Relaxed structures: Al3InSb4

In Al3InSb4, a fraction x of the Al atoms was replaced by Ga. Every composition used one cell of 8 atoms with 3 of these sites, and the atoms and the lattice relaxed.

Al2InGaSb4 (P-42m), relaxed in r2SCAN (VASP):
{"group": "P-42m", "cell": {"a": 6.268, "c": 6.251}, "sites": [["Al", "2f", 0, 0.5, 0.5], ["Ga", "1a", 0, 0, 0], ["In", "1d", 0.5, 0.5, 0], ["Sb", "4n", 0.2415, 0.2415, 0.7426]]}

Al2InGaSb4 (P-42m), relaxed in PBEsol (VASP):
{"group": "P-42m", "cell": {"a": 6.246, "c": 6.227}, "sites": [["Al", "2f", 0, 0.5, 0.5], ["Ga", "1a", 0, 0, 0], ["In", "1d", 0.5, 0.5, 0], ["Sb", "4n", 0.2415, 0.2415, 0.7431]]}
